Crystal record: NbMnIrNi (Pmmm)

NbMnIrNi was derived from VMnIrNi (Pmmm) by replacing V by Nb.

How was it computed?
r2SCAN: meta-GGA DFT (our DFT code), gave the structure
PBEsol: plane-wave DFT (our DFT code), relaxed for itself
PBEsol+SOC: plane-wave DFT (VASP), at the r2SCAN geometry

Computing times, on virtual CPUs of a shared AMD EPYC server
Method | k-points | One run
r2SCAN (our DFT code) | 10×10×10 | 92 s on 1 CPU
PBEsol (our DFT code) | 10×10×10 | 69 s on 1 CPU
PBEsol+SOC (VASP) | 10×10×10 | not given
r2SCAN+rVV10 (our DFT code) | 10×10×10 | 66 s on 1 CPU
PBEsol+DMFT (w2dynamics) | 12×12×12 | not given
One run is the wall time to compute the 4-atom cell from scratch, at fixed geometry with those k-points, plus any analysis of its bands, orbitals and charges, which differs between methods. DMFT's k-points and times are for primitive cells, which can have fewer atoms, and one run covers its bands and all the iterations of its loop.

r2SCAN tends to overstate a metal's moments. The formation energy's elemental references include antiferromagnetic fcc Mn. Bulk NbMnIrNi was computed with parallel spins. At its relaxed geometry under PBEsol, the lower of two antiparallel starts ends about 50 meV per magnetic atom higher, and no other order was tried. That test may not hold for r2SCAN, which finds much larger moments.

Where are the atoms?
The crystal is orthorhombic (Pmmm). Its primitive cell in extended XYZ format, in Å:
4
Lattice="-3.8054 0 0 0 0 -3.7443 0 -3.8779 0" pbc="T T T"
Nb 0 0 0
Mn -1.903 -1.939 0
Ni 0 -1.939 -1.872
Ir -1.903 0 -1.872

What does the calculation predict?
Property | Method and value
Formation energy (eV/atom) | r2SCAN gives −0.373, PBEsol gives −0.323
Spin moment per atom (μB) | r2SCAN gives 0.69, PBEsol gives 0.41, PBEsol+SOC gives 0.61
Volume per atom (Å³) | r2SCAN gives 13.81, PBEsol gives 13.13
Bulk modulus (GPa) | PBEsol gives 226

It has no band gap in r2SCAN. r2SCAN-L in the program VASP has no result, as it failed a test of convergence. The hybrid HSE06 in our DFT code has no result, as its electronic state failed the program's own checks. Dynamical mean-field theory (PBEsol+DMFT in w2dynamics; U = 6 eV and J = 0.76 eV on Mn d; U = 3 eV and J = 0.48 eV on Nb d; U = 8.5 eV and J = 0.93 eV on Ni d) describes the paramagnet at 600 K. Such results depend on U and J. The paramagnet is a bad metal, in which d electrons of Mn scatter too strongly to form quasiparticles, so it has no mass enhancement. It has unscreened d moments of up to 2.4 μB.

What is known of its stability?
At 0 K, r2SCAN finds no imaginary vibration at the zone centre.